Relaxed structures: Sc3RuAg2

In Sc3RuAg2, a fraction x of the Ag atoms was replaced by Li. Every composition used one cell of 12 atoms with 4 of these sites, and the atoms and the lattice relaxed.

Sc3RuAg2 (P4/mmm), relaxed in r2SCAN (our DFT code):
{"group": "P4/mmm", "cell": {"a": 3.271, "c": 10.47}, "sites": [["Ag", "2h", 0.5, 0.5, 0.1758], ["Ru", "1d", 0.5, 0.5, 0.5], ["Sc", "1a", 0, 0, 0], ["Sc", "2g", 0, 0, 0.3548]]}

Sc3RuAg2 (P4/mmm), relaxed in MS-B86bl (VASP):
{"group": "P4/mmm", "cell": {"a": 3.301, "c": 10.419}, "sites": [["Ag", "2h", 0.5, 0.5, 0.1754], ["Ru", "1d", 0.5, 0.5, 0.5], ["Sc", "1a", 0, 0, 0], ["Sc", "2g", 0, 0, 0.353]]}

Sc6Ru2LiAg3 (I4mm), relaxed in PBEsol (our DFT code):
{"group": "I4mm", "cell": {"a": 4.592, "c": 20.663}, "sites": [["Ag", "2a", 0, 0, 0.4112], ["Ag", "2a", 0, 0, 0.5859], ["Ag", "2a", 0, 0, 0.9149], ["Li", "2a", 0, 0, 0.0897], ["Ru", "2a", 0, 0, 0.2495], ["Ru", "2a", 0, 0, 0.7502], ["Sc", "4b", 0, 0.5, 0.177], ["Sc", "4b", 0, 0.5, 0.323], ["Sc", "4b", 0, 0.5, 0.4993]]}

Sc6Ru2LiAg3 (I4mm), relaxed in r2SCAN+rVV10 (our DFT code):
{"group": "I4mm", "cell": {"a": 4.626, "c": 20.722}, "sites": [["Ag", "2a", 0, 0, 0.4109], ["Ag", "2a", 0, 0, 0.5861], ["Ag", "2a", 0, 0, 0.9146], ["Li", "2a", 0, 0, 0.0899], ["Ru", "2a", 0, 0, 0.2495], ["Ru", "2a", 0, 0, 0.7504], ["Sc", "4b", 0, 0.5, 0.177], ["Sc", "4b", 0, 0.5, 0.323], ["Sc", "4b", 0, 0.5, 0.4993]]}

Sc3RuLiAg (I4/mmm), relaxed in PBEsol (our DFT code):
{"group": "I4/mmm", "cell": {"a": 4.586, "c": 20.803}, "sites": [["Ag", "4e", 0, 0, 0.3336], ["Li", "4e", 0, 0, 0.1601], ["Ru", "2a", 0, 0, 0], ["Ru", "2b", 0, 0, 0.5], ["Sc", "4d", 0, 0.5, 0.25], ["Sc", "8g", 0, 0.5, 0.0724]]}

Sc3RuLiAg (I4/mmm), relaxed in MS-B86bl (VASP):
{"group": "I4/mmm", "cell": {"a": 4.659, "c": 21.204}, "sites": [["Ag", "4e", 0, 0, 0.3339], ["Li", "4e", 0, 0, 0.1599], ["Ru", "2a", 0, 0, 0], ["Ru", "2b", 0, 0, 0.5], ["Sc", "4d", 0, 0.5, 0.25], ["Sc", "8g", 0, 0.5, 0.072]]}

Sc3RuLiAg (I4/mmm), relaxed in r2SCAN+rVV10 (our DFT code):
{"group": "I4/mmm", "cell": {"a": 4.621, "c": 20.869}, "sites": [["Ag", "4e", 0, 0, 0.3339], ["Li", "4e", 0, 0, 0.1599], ["Ru", "2a", 0, 0, 0], ["Ru", "2b", 0, 0, 0.5], ["Sc", "4d", 0, 0.5, 0.25], ["Sc", "8g", 0, 0.5, 0.0724]]}

Sc3RuLiAg (I4/mmm), relaxed in HSE06 (our DFT code):
{"group": "I4/mmm", "cell": {"a": 4.617, "c": 21.377}, "sites": [["Ag", "4e", 0, 0, 0.3341], ["Li", "4e", 0, 0, 0.159], ["Ru", "2a", 0, 0, 0], ["Ru", "2b", 0, 0, 0.5], ["Sc", "4d", 0, 0.5, 0.25], ["Sc", "8g", 0, 0.5, 0.0705]]}

Sc6Ru2Li3Ag (I4mm), relaxed in PBEsol (our DFT code):
{"group": "I4mm", "cell": {"a": 4.574, "c": 21.614}, "sites": [["Ag", "2a", 0, 0, 0.0879], ["Li", "2a", 0, 0, 0.4139], ["Li", "2a", 0, 0, 0.5919], ["Li", "2a", 0, 0, 0.9118], ["Ru", "2a", 0, 0, 0.2473], ["Ru", "2a", 0, 0, 0.7467], ["Sc", "4b", 0, 0.5, 0.0083], ["Sc", "4b", 0, 0.5, 0.1764], ["Sc", "4b", 0, 0.5, 0.3156]]}

Sc6Ru2Li3Ag (I4mm), relaxed in r2SCAN+rVV10 (our DFT code):
{"group": "I4mm", "cell": {"a": 4.613, "c": 21.694}, "sites": [["Ag", "2a", 0, 0, 0.0881], ["Li", "2a", 0, 0, 0.4136], ["Li", "2a", 0, 0, 0.5921], ["Li", "2a", 0, 0, 0.9117], ["Ru", "2a", 0, 0, 0.2474], ["Ru", "2a", 0, 0, 0.7467], ["Sc", "4b", 0, 0.5, 0.0082], ["Sc", "4b", 0, 0.5, 0.1765], ["Sc", "4b", 0, 0.5, 0.3155]]}

Sc3RuLi2 (P4/mmm), spin-polarized, relaxed in r2SCAN (our DFT code):
{"group": "P4/mmm", "cell": {"a": 3.21, "c": 12.114}, "sites": [["Li", "2h", 0.5, 0.5, 0.1816], ["Ru", "1d", 0.5, 0.5, 0.5], ["Sc", "1a", 0, 0, 0], ["Sc", "2g", 0, 0, 0.3742]]}

Sc3RuLi2 (P4/mmm), spin-polarized, relaxed in PBEsol (our DFT code):
{"group": "P4/mmm", "cell": {"a": 3.196, "c": 11.538}, "sites": [["Li", "2h", 0.5, 0.5, 0.1803], ["Ru", "1d", 0.5, 0.5, 0.5], ["Sc", "1a", 0, 0, 0], ["Sc", "2g", 0, 0, 0.3686]]}

Sc3RuLi2 (P4/mmm), spin-polarized, relaxed in r2SCAN+rVV10 (our DFT code):
{"group": "P4/mmm", "cell": {"a": 3.207, "c": 11.946}, "sites": [["Li", "2h", 0.5, 0.5, 0.1813], ["Ru", "1d", 0.5, 0.5, 0.5], ["Sc", "1a", 0, 0, 0], ["Sc", "2g", 0, 0, 0.3726]]}

Sc3RuLi2 (P4/mmm), spin-polarized, relaxed in HSE06 (our DFT code) (doubtful):
{"group": "P4/mmm", "cell": {"a": 3.215, "c": 11.97}, "sites": [["Li", "2h", 0.5, 0.5, 0.1817], ["Ru", "1d", 0.5, 0.5, 0.5], ["Sc", "1a", 0, 0, 0], ["Sc", "2g", 0, 0, 0.3735]]}
